Relaxed structures: Mg2ZnSb2

In Mg2ZnSb2, every Mg atom was replaced by Cd, Sn or Hg. Each began in the structure of Mg2ZnSb2, and the atoms and the lattice relaxed within its symmetry.

Mg2ZnSb2 (P3m1), relaxed in PBEsol (VASP):
{"group": "P3m1", "cell": {"a": 4.413, "c": 7.205}, "sites": [["Mg", "1b", "1/3", "2/3", 0.9981], ["Mg", "1c", "2/3", "1/3", 0.3686], ["Sb", "1a", 0, 0, 0.153], ["Sb", "1b", "1/3", "2/3", 0.6084], ["Zn", "1a", 0, 0, 0.7553]]}

Mg2ZnSb2 (P3m1), relaxed in SCAN+rVV10 (VASP):
{"group": "P3m1", "cell": {"a": 4.404, "c": 7.213}, "sites": [["Mg", "1b", "1/3", "2/3", 0.9982], ["Mg", "1c", "2/3", "1/3", 0.3685], ["Sb", "1a", 0, 0, 0.1515], ["Sb", "1b", "1/3", "2/3", 0.6103], ["Zn", "1a", 0, 0, 0.7549]]}

Mg2ZnSb2 (P3m1), relaxed in HSE06 (VASP):
{"group": "P3m1", "cell": {"a": 4.445, "c": 7.222}, "sites": [["Mg", "1b", "1/3", "2/3", 0.0016], ["Mg", "1c", "2/3", "1/3", 0.3679], ["Sb", "1a", 0, 0, 0.1512], ["Sb", "1b", "1/3", "2/3", 0.611], ["Zn", "1a", 0, 0, 0.7517]]}

Mg2ZnSb2 (P3m1), relaxed in optB88-vdW (SIESTA):
{"group": "P3m1", "cell": {"a": 4.46, "c": 7.343}, "sites": [["Mg", "1b", "1/3", "2/3", 0.9955], ["Mg", "1c", "2/3", "1/3", 0.3678], ["Sb", "1a", 0, 0, 0.1527], ["Sb", "1b", "1/3", "2/3", 0.6099], ["Zn", "1a", 0, 0, 0.7575]]}

Cd2ZnSb2 (P3m1), relaxed in SCAN+rVV10 (VASP):
{"group": "P3m1", "cell": {"a": 4.37, "c": 7.517}, "sites": [["Cd", "1b", "1/3", "2/3", 0.9803], ["Cd", "1c", "2/3", "1/3", 0.3789], ["Sb", "1a", 0, 0, 0.154], ["Sb", "1b", "1/3", "2/3", 0.6055], ["Zn", "1a", 0, 0, 0.7648]]}

Cd2ZnSb2 (P3m1), relaxed in HSE06 (VASP):
{"group": "P3m1", "cell": {"a": 4.455, "c": 7.558}, "sites": [["Cd", "1b", "1/3", "2/3", 0.9887], ["Cd", "1c", "2/3", "1/3", 0.3756], ["Sb", "1a", 0, 0, 0.1538], ["Sb", "1b", "1/3", "2/3", 0.611], ["Zn", "1a", 0, 0, 0.7542]]}

Cd2ZnSb2 (P3m1), relaxed in optB88-vdW (SIESTA):
{"group": "P3m1", "cell": {"a": 4.426, "c": 7.685}, "sites": [["Cd", "1b", "1/3", "2/3", 0.9786], ["Cd", "1c", "2/3", "1/3", 0.3773], ["Sb", "1a", 0, 0, 0.1567], ["Sb", "1b", "1/3", "2/3", 0.6067], ["Zn", "1a", 0, 0, 0.7641]]}

Sn2ZnSb2 (P3m1), unstable to distortion according to a learned potential, relaxed in SCAN+rVV10 (VASP):
{"group": "P3m1", "cell": {"a": 4.305, "c": 8.407}, "sites": [["Sb", "1a", 0, 0, 0.1707], ["Sb", "1b", "1/3", "2/3", 0.6037], ["Sn", "1b", "1/3", "2/3", 0.9622], ["Sn", "1c", "2/3", "1/3", 0.3841], ["Zn", "1a", 0, 0, 0.7627]]}

Sn2ZnSb2 (P3m1), unstable to distortion according to a learned potential, relaxed in HSE06 (VASP):
{"group": "P3m1", "cell": {"a": 4.354, "c": 8.516}, "sites": [["Sb", "1a", 0, 0, 0.17], ["Sb", "1b", "1/3", "2/3", 0.6088], ["Sn", "1b", "1/3", "2/3", 0.9764], ["Sn", "1c", "2/3", "1/3", 0.3866], ["Zn", "1a", 0, 0, 0.7416]]}

Sn2ZnSb2 (P3m1), unstable to distortion according to a learned potential, relaxed in optB88-vdW (SIESTA):
{"group": "P3m1", "cell": {"a": 4.507, "c": 8.518}, "sites": [["Sb", "1a", 0, 0, 0.1727], ["Sb", "1b", "1/3", "2/3", 0.6149], ["Sn", "1b", "1/3", "2/3", 0.9837], ["Sn", "1c", "2/3", "1/3", 0.3836], ["Zn", "1a", 0, 0, 0.7285]]}

Hg2ZnSb2 (P3m1), relaxed in r2SCAN (GPAW):
{"group": "P3m1", "cell": {"a": 4.385, "c": 7.871}, "sites": [["Hg", "1b", "1/3", "2/3", 0.9792], ["Hg", "1c", "2/3", "1/3", 0.3772], ["Sb", "1a", 0, 0, 0.1564], ["Sb", "1b", "1/3", "2/3", 0.6173], ["Zn", "1a", 0, 0, 0.7533]]}

Hg2ZnSb2 (P3m1), relaxed in HSE06 (VASP):
{"group": "P3m1", "cell": {"a": 4.408, "c": 7.761}, "sites": [["Hg", "1b", "1/3", "2/3", 0.9795], ["Hg", "1c", "2/3", "1/3", 0.3784], ["Sb", "1a", 0, 0, 0.1562], ["Sb", "1b", "1/3", "2/3", 0.6127], ["Zn", "1a", 0, 0, 0.7566]]}

Hg2ZnSb2 (P3m1), relaxed in optB88-vdW (SIESTA):
{"group": "P3m1", "cell": {"a": 4.406, "c": 7.743}, "sites": [["Hg", "1b", "1/3", "2/3", 0.9775], ["Hg", "1c", "2/3", "1/3", 0.3791], ["Sb", "1a", 0, 0, 0.1571], ["Sb", "1b", "1/3", "2/3", 0.607], ["Zn", "1a", 0, 0, 0.7627]]}

Cd2ZnSb2 (P3m1), held on the lattice of Mg2ZnSb2, relaxed in PBEsol (VASP):
{"group": "P3m1", "cell": {"a": 4.413, "c": 7.205}, "sites": [["Cd", "1b", "1/3", "2/3", 0.9849], ["Cd", "1c", "2/3", "1/3", 0.3797], ["Sb", "1a", 0, 0, 0.1579], ["Sb", "1b", "1/3", "2/3", 0.5977], ["Zn", "1a", 0, 0, 0.7632]]}

Cd2ZnSb2 (P3m1), held on the lattice of Mg2ZnSb2, relaxed in HSE06 (VASP):
{"group": "P3m1", "cell": {"a": 4.445, "c": 7.221}, "sites": [["Cd", "1b", "1/3", "2/3", 0.991], ["Cd", "1c", "2/3", "1/3", 0.3787], ["Sb", "1a", 0, 0, 0.155], ["Sb", "1b", "1/3", "2/3", 0.6022], ["Zn", "1a", 0, 0, 0.7565]]}

Cd2ZnSb2 (P3m1), held on the lattice of Mg2ZnSb2, relaxed in optB88-vdW (SIESTA):
{"group": "P3m1", "cell": {"a": 4.46, "c": 7.343}, "sites": [["Cd", "1b", "1/3", "2/3", 0.9837], ["Cd", "1c", "2/3", "1/3", 0.3782], ["Sb", "1a", 0, 0, 0.1583], ["Sb", "1b", "1/3", "2/3", 0.5994], ["Zn", "1a", 0, 0, 0.7637]]}
